Crystal record: Cd2MgHg3Zn2S8 (C2)

Cd2MgHg3Zn2S8 was derived from CdHg2ZnS4 (I-42m) by rearranging the Zn and Hg atoms into a pattern of space group I-4, then replacing 25% of the Hg by Mg in an ordered pattern.

r2SCAN: meta-GGA DFT (VASP), gave the structure
HSE06: hybrid DFT (VASP), at the r2SCAN geometry
PBEsol: plane-wave DFT (VASP), relaxed for itself

Computing times, on virtual CPUs of a shared AMD EPYC server
Method | k-points | One run
r2SCAN (VASP) | 4×4×3 | 2.3 min on 12 CPUs
PBEsol (VASP) | 4×4×3 | 4.9 min on 2 CPUs
HSE06 (VASP) | 2×2×2 | 2.5 min on 16 CPUs
One run is the wall time to compute the 16-atom cell from scratch, at fixed geometry with those k-points, plus any analysis of its bands, orbitals and charges, which differs between methods.

Spin-orbit coupling is left out of the properties listed below, though the crystal holds Hg. The formation energy's elemental references include the S8 molecule.

Property | Method and value
Band gap (eV) | r2SCAN gives 1.17, HSE06 gives 1.81, PBEsol gives 0.73
Formation energy (eV/atom) | r2SCAN gives −0.717, PBEsol gives −0.593
Volume per atom (Å³) | r2SCAN gives 23.68, PBEsol gives 23.21
Harmonic-mean electron mass (m_e) | r2SCAN gives 0.134, PBEsol gives 0.092
Harmonic-mean hole mass (m_e) | r2SCAN gives 0.38, PBEsol gives 0.24

In r2SCAN the gap is direct in this ordered cell; the valence edge is mainly S p; the conduction edge is mainly S s and Hg s.

At 0 K, the machine-learned potential PET-OMAD-S finds no imaginary vibration in a supercell of 64 atoms.

The crystal is monoclinic, C2 (No. 5), with a = 8.142 Å, b = 11.433 Å, c = 8.141 Å, β = 90.0°. Its sites are S 4c (0.018, 0.1321, 0.248), 4c (0.482, 0.1273, 0.242), 4c (0.249, 0.3667, 0.484), 4c (0.243, 0.3740, 0.019); Mg 2a (0, 1/2, 0); Hg 2b (0, 0.0003, 1/2), 4c (0.248, 0.7495, 0.246); Cd 2a (0, 0.9983, 0), 2b (0, 0.5015, 1/2); Zn 4c (0.252, 0.2504, 0.248).